Tetragonal CaSnHf2O6 from first principles

This crystal was built from PbSnZr2O6 (P4/mmm; itself made from PbZrO3 by substitution) by replacing Zr by Hf, then replacing Pb by Ca.

PBEsol: plane-wave DFT (VASP), gave the structure
HSE06@PBE: hybrid DFT (GPAW), at the PBEsol geometry
SevenNet-l3i5: machine-learned potential, relaxed for itself
r2SCAN: meta-GGA DFT (VASP), relaxed for itself

Computing times, on virtual CPUs of a shared server
Method | k-points | One run
PBEsol (VASP) | 7×7×3 | not given
r2SCAN (VASP) | 7×7×3 | not given
HSE06@PBE (GPAW) | 4×4×2 | 3 min on 4 CPUs
SevenNet-l3i5 | n/a | under 1 s on 1 CPU
One run is the wall time to compute the 10-atom cell from scratch, at fixed geometry with those k-points, plus any analysis of its bands, orbitals and charges, which differs between methods.

A machine-learned potential finds that this structure, once disturbed, distorts and gains at least 107 meV per atom.

Property | Method and value
Band gap (eV) | PBEsol gives 2.79, HSE06@PBE gives 4.00, r2SCAN gives 3.26
Formation energy (eV/atom) | PBEsol gives −2.940, SevenNet-l3i5 gives −2.840
Volume per atom (Å³) | PBEsol gives 13.56, SevenNet-l3i5 gives 14.01, r2SCAN gives 13.63
Bulk modulus (GPa) | SevenNet-l3i5 gives 166
Mean electronic permittivity | PBEsol gives 5.80
Highest TO phonon at Γ (cm⁻¹) | PBEsol gives 817, SevenNet-l3i5 gives 764

In PBEsol the gap is nearly direct; the valence edge is mainly O p; the conduction edge is mainly Sn p and O p.

At 0 K, PBEsol finds it unstable, with imaginary vibration at the zone centre (down to 166i cm⁻¹).

Tetragonal, P4/mmm (No. 123), with a = 4.076 Å, c = 8.161 Å
O 4i (0, 1/2, 0.241), 1a (0, 0, 0), 1b (0, 0, 1/2)
Hf 2g (0, 0, 0.248)
Sn 1d (1/2, 1/2, 1/2)
Ca 1c (1/2, 1/2, 0)

Hf has 6 O at 2.02 to 2.06 Å.